Relaxed structures: CoAgAl2

Biaxial strain was applied to CoAgAl2 in the (001) plane. Positive strain is tensile. Indices refer to the conventional cell of the ordered crystal (P4/mmm). The atoms and the rest of the lattice relaxed, so that the only stress is the imposed one.

CoAgAl2 (P4/mmm), -1.2% biaxial strain in the (001) plane, spin-polarized, relaxed in PBEsol (VASP):
{"group": "P4/mmm", "cell": {"a": 2.82, "c": 6.817}, "sites": [["Ag", "1b", 0, 0, 0.5], ["Al", "2h", 0.5, 0.5, 0.2067], ["Co", "1a", 0, 0, 0]]}

CoAgAl2 (P4/mmm), -1.2% biaxial strain in the (001) plane, spin-polarized, relaxed in LDA (SIESTA):
{"group": "P4/mmm", "cell": {"a": 2.794, "c": 6.741}, "sites": [["Ag", "1b", 0, 0, 0.5], ["Al", "2h", 0.5, 0.5, 0.2076], ["Co", "1a", 0, 0, 0]]}

CoAgAl2 (P4/mmm), -2.4% biaxial strain in the (001) plane, spin-polarized, relaxed in PBEsol (VASP):
{"group": "P4/mmm", "cell": {"a": 2.786, "c": 6.953}, "sites": [["Ag", "1b", 0, 0, 0.5], ["Al", "2h", 0.5, 0.5, 0.2059], ["Co", "1a", 0, 0, 0]]}

CoAgAl2 (P4/mmm), -2.4% biaxial strain in the (001) plane, spin-polarized, relaxed in LDA (SIESTA):
{"group": "P4/mmm", "cell": {"a": 2.76, "c": 6.872}, "sites": [["Ag", "1b", 0, 0, 0.5], ["Al", "2h", 0.5, 0.5, 0.2069], ["Co", "1a", 0, 0, 0]]}

CoAgAl2 (P4/mmm), -3.6% biaxial strain in the (001) plane, spin-polarized, relaxed in PBEsol (VASP):
{"group": "P4/mmm", "cell": {"a": 2.752, "c": 7.079}, "sites": [["Ag", "1b", 0, 0, 0.5], ["Al", "2h", 0.5, 0.5, 0.2055], ["Co", "1a", 0, 0, 0]]}

CoAgAl2 (P4/mmm), -3.6% biaxial strain in the (001) plane, spin-polarized, relaxed in LDA (SIESTA):
{"group": "P4/mmm", "cell": {"a": 2.726, "c": 7.004}, "sites": [["Ag", "1b", 0, 0, 0.5], ["Al", "2h", 0.5, 0.5, 0.2064], ["Co", "1a", 0, 0, 0]]}

CoAgAl2 (P4/mmm), -3.6% biaxial strain in the (001) plane, other dimensions held, spin-polarized, relaxed in PBEsol (VASP):
{"group": "P4/mmm", "cell": {"a": 2.752, "c": 6.684}, "sites": [["Ag", "1b", 0, 0, 0.5], ["Al", "2h", 0.5, 0.5, 0.2097], ["Co", "1a", 0, 0, 0]]}

CoAgAl2 (P4/mmm), -3.6% biaxial strain in the (001) plane, other dimensions held, spin-polarized, relaxed in LDA (SIESTA):
{"group": "P4/mmm", "cell": {"a": 2.726, "c": 6.611}, "sites": [["Ag", "1b", 0, 0, 0.5], ["Al", "2h", 0.5, 0.5, 0.2101], ["Co", "1a", 0, 0, 0]]}
